SrNiGe2O6 (C2/c)

The starting structure is that of CaMnGe2O6 (C2/c), with Mn replaced by Ni, and Ca replaced by Sr.

Method
VASP relaxed the atoms and the lattice in PBE+U, with PBE PAW potentials (O, Ni_pv, Ge_d, Sr_sv), a 520 eV cutoff, Gaussian smearing of 0.05 eV, U = 6.2 eV on Ni d and 3×3×4 k-points along the computed cell's own vectors. r2SCAN was run once at that geometry, with no U, from the same starting spins. The spins are collinear and spin–orbit coupling is left out, so no moment has an orbital part. An atom's moment is the part within a sphere round it, so the atoms' moments needn't add up to the cell's. In a test, such moments on V to Ni lay typically 0.2 to 0.4 μB from measured ordered moments. In a test, a search of spin orders like the one below ended with antiparallel spins for three in four known antiferromagnets, and with parallel ones for seven in eight ferromagnets.

Computing times, on virtual CPUs of a shared Intel Xeon server
Method | k-points | Work | Runs | Total CPU time
PBE+U (VASP) | 3×3×4 | 1 cell of 20 atoms, relaxed | 5 | 67 min
r2SCAN (VASP) | 3×3×4 | 1 cell of 20 atoms, fixed geometry | 1 | 30 min
A total includes any relaxation, mostly from another method's geometry, and further runs for band edges, spin states, other properties or references, whose cells and meshes can differ.

The PBE+U formation energy is against the pure elements, each relaxed by the same method but with no U on Ni. It includes the fitted corrections of Wang et al. (2021) that the Materials Project uses: −0.687 eV for each O and −2.541 eV for each Ni. In a test on known compounds, such values lay typically 0.05 eV per atom from measured enthalpies, and over 0.18 in one case of ten. It doesn't show whether the crystal is stable against other compounds.

Structure
The crystal is monoclinic (C2/c). Its 20-atom cell in POSCAR format:
SrNiGe2O6
1.0
5.1807 -4.6682 -0.0817
5.1807 4.6682 -0.0817
-1.4559 0 5.3433
O Ni Ge Sr
12 2 4 2
Direct
0.6638 0.6238 0.024
0.3762 0.3362 0.476
0.3362 0.3762 0.976
0.6238 0.6638 0.524
0.9049 0.3832 0.6927
0.6168 0.0951 0.8073
0.0951 0.6168 0.3073
0.3832 0.9049 0.1927
0.8123 0.9765 0.3721
0.0235 0.1877 0.1279
0.1877 0.0235 0.6279
0.9765 0.8123 0.8721
0.9107 0.0893 0.75
0.0893 0.9107 0.25
0.6222 0.8162 0.2955
0.1838 0.3778 0.2045
0.3778 0.1838 0.7045
0.8162 0.6222 0.7955
0.6951 0.3049 0.25
0.3049 0.6951 0.75

Spin moments in μB, in the same order of atoms:
PBE+U: 0.00 0.00 0.00 0.00 0.02 0.02 −0.02 −0.02 0.00 0.00 0.00 0.00 1.81 −1.81 −0.01 −0.01 0.01 0.01 0.00 0.00
r2SCAN: 0.00 0.00 0.00 0.00 0.03 0.03 −0.03 −0.03 0.00 0.00 0.00 0.00 1.71 −1.71 −0.01 −0.01 0.01 0.01 0.00 0.00

Results
Net spin moment of the 20-atom cell: PBE+U gives 0.00 μB, r2SCAN gives 0.00 μB
Formation energy: PBE+U gives −2.271 eV/atom
Volume: PBE+U gives 12.87 Å³ per atom

In PBE+U the state given has antiparallel spins that cancel, and a gap at the computed k-points. Its spins started with sizes of 3 μB on Ni. The crystal was first relaxed from a start with parallel spins, and one other pattern of signs was then tried at that geometry. That lay 3 meV per atom of Ni below the first state, so it was relaxed in its turn and is the one given. The first had parallel spins, with a net moment of 4.00 μB for this cell. So small a difference leaves the true order open. The relaxation kept the symmetry of the atoms and their starting spins. Any distortions of under 0.02 Å were then averaged out.